Relaxed structures: MgAg8In2

Films of MgAg8In2 were cut with (001), (100) or (110) faces. Each has the bulk's composition, and bare surfaces. Indices refer to the conventional cell of the ordered crystal (C2/m). The in-plane lattice was held at the bulk's, and all atoms relaxed.

MgAg8In2 (C2/m), relaxed in PBEsol (VASP):
{"group": "C2/m", "cell": {"a": 14.941, "b": 4.078, "c": 6.639, "beta": 106.38}, "sites": [["Ag", "4i", 0.043, 0.5, 0.7294], ["Ag", "4i", 0.0889, 0, 0.4524], ["Ag", "4i", 0.1349, 0.5, 0.1837], ["Ag", "4i", 0.178, 0, 0.915], ["In", "4i", 0.2223, 0.5, 0.6513], ["Mg", "2a", 0, 0, 0]]}

The (001) surface of MgAg8In2 (C2/m), 12.6 Å film, relaxed in r2SCAN (VASP):
22
Lattice="4.1204 0 0 -2.0602 7.5574 0 0 0 24.9728" pbc="T T F"
Ag 2.06 4.715 6.633
In 2.06 1.745 6.904
Ag 0 6.447 7.561
Ag 0 3.544 8.103
Ag 0 0.61 8.631
Mg 2.06 5.32 9.317
Ag 2.06 2.436 9.833
Ag 0 7.016 10.421
Ag 0 4.159 11.019
In 0 1.266 11.527
Ag 2.06 5.833 12.177
Ag 2.06 2.966 12.796
In 0 7.532 13.446
Ag 0 4.64 13.954
Ag 0 1.782 14.552
Ag 2.06 6.362 15.139
Mg 2.06 3.478 15.656
Ag 2.06 0.63 16.342
Ag 0 5.254 16.87
Ag 0 2.351 17.412
In 2.06 7.053 18.068
Ag 2.06 4.083 18.34

The (001) surface of MgAg8In2 (C2/m), 12.6 Å film, relaxed in PBEsol (VASP):
22
Lattice="4.0755 0 0 -2.0378 7.4719 0 0 0 24.9728" pbc="T T F"
Ag 2.038 4.668 6.687
In 2.038 1.739 6.971
Ag 0 6.384 7.601
Ag 0 3.514 8.145
Ag 0 0.606 8.669
Mg 2.038 5.261 9.353
Ag 2.038 2.41 9.856
Ag 0 6.947 10.449
Ag 0 4.116 11.04
In 0 1.262 11.523
Ag 2.038 5.775 12.187
Ag 2.038 2.924 12.786
In 0 7.436 13.45
Ag 0 4.582 13.933
Ag 0 1.752 14.524
Ag 2.038 6.289 15.117
Mg 2.038 3.437 15.62
Ag 2.038 0.621 16.304
Ag 0 5.185 16.827
Ag 0 2.315 17.372
In 2.038 6.96 18.002
Ag 2.038 4.03 18.286

The (100) surface of MgAg8In2 (C2/m), 13.9 Å film, relaxed in r2SCAN (VASP):
22
Lattice="4.1204 0 0 0 6.7085 0 0 0 26.1294" pbc="T T F"
In 0 5.587 6.251
Ag 2.06 0.894 6.971
Ag 0 2.899 7.47
Ag 2.06 4.872 8.118
Ag 0 0.327 8.842
Mg 2.06 2.339 9.426
Ag 0 4.338 10.045
Ag 2.06 6.365 10.698
Ag 0 1.69 11.389
Ag 2.06 3.664 12.02
In 0 5.637 12.667
In 2.06 1.185 13.463
Ag 0 3.157 14.109
Ag 2.06 5.132 14.74
Ag 0 0.457 15.431
Ag 2.06 2.484 16.085
Mg 0 4.482 16.703
Ag 2.06 6.495 17.287
Ag 0 1.95 18.012
Ag 2.06 3.922 18.66
Ag 0 5.928 19.158
In 2.06 1.235 19.878

The (100) surface of MgAg8In2 (C2/m), 13.9 Å film, relaxed in PBEsol (VASP):
22
Lattice="4.0755 0 0 0 6.6403 0 0 0 26.1294" pbc="T T F"
In 0 5.523 6.344
Ag 2.038 0.87 7.035
Ag 0 2.852 7.523
Ag 2.038 4.806 8.176
Ag 0 0.301 8.894
Mg 2.038 2.295 9.471
Ag 0 4.28 10.079
Ag 2.038 6.289 10.728
Ag 0 1.662 11.421
Ag 2.038 3.626 12.034
In 0 5.576 12.665
In 2.038 1.177 13.464
Ag 0 3.126 14.096
Ag 2.038 5.09 14.709
Ag 0 0.464 15.402
Ag 2.038 2.473 16.05
Mg 0 4.457 16.659
Ag 2.038 6.452 17.235
Ag 0 1.947 17.954
Ag 2.038 3.9 18.606
Ag 0 5.882 19.095
In 2.038 1.23 19.785

The (110) surface of MgAg8In2 (C2/m), 8.1 Å film, relaxed in r2SCAN (VASP):
22
Lattice="6.7086 0.0703 0 -2.1968 7.5189 0 0 0 20.7459" pbc="T T F"
Ag 2.015 0.105 6.811
In 1.322 5.061 7.085
Ag 3.937 6.442 7.128
Ag 5.4 4 7.76
Ag 2.734 2.624 8.003
Mg 0.03 1.439 8.264
Ag 4.143 0.231 8.64
Ag -0.763 6.393 9.169
In 3.328 5.006 9.54
Ag 0.652 3.788 9.864
Ag 4.75 2.552 10.19
Ag 1.998 1.367 10.556
Ag 6.096 0.131 10.882
In 1.223 6.432 11.206
Ag -1.394 4.975 11.577
Ag 2.605 3.688 12.106
Mg 0.01 2.41 12.482
Ag 4.014 1.295 12.743
Ag -0.849 7.438 12.986
Ag 0.614 4.997 13.618
In 3.229 6.377 13.661
Ag 4.733 3.814 13.935

The (110) surface of MgAg8In2 (C2/m), 8.1 Å film, relaxed in PBEsol (VASP):
22
Lattice="6.6403 0.0648 0 -2.1797 7.4315 0 0 0 20.7459" pbc="T T F"
Ag 1.999 0.099 6.838
In 1.293 5.014 7.136
Ag 3.891 6.343 7.147
Ag 5.336 3.944 7.789
Ag 2.708 2.598 8.025
Mg 0.026 1.414 8.288
Ag 4.096 0.212 8.659
Ag -0.763 6.315 9.176
In 3.3 4.944 9.552
Ag 0.64 3.751 9.87
Ag 4.69 2.514 10.201
Ag 1.987 1.354 10.545
Ag 6.036 0.117 10.876
In 1.197 6.356 11.193
Ag -1.38 4.92 11.57
Ag 2.581 3.657 12.086
Mg 0.01 2.39 12.458
Ag 3.968 1.271 12.721
Ag -0.839 7.356 12.957
Ag 0.606 4.957 13.599
In 3.204 6.286 13.61
Ag 4.678 3.769 13.908
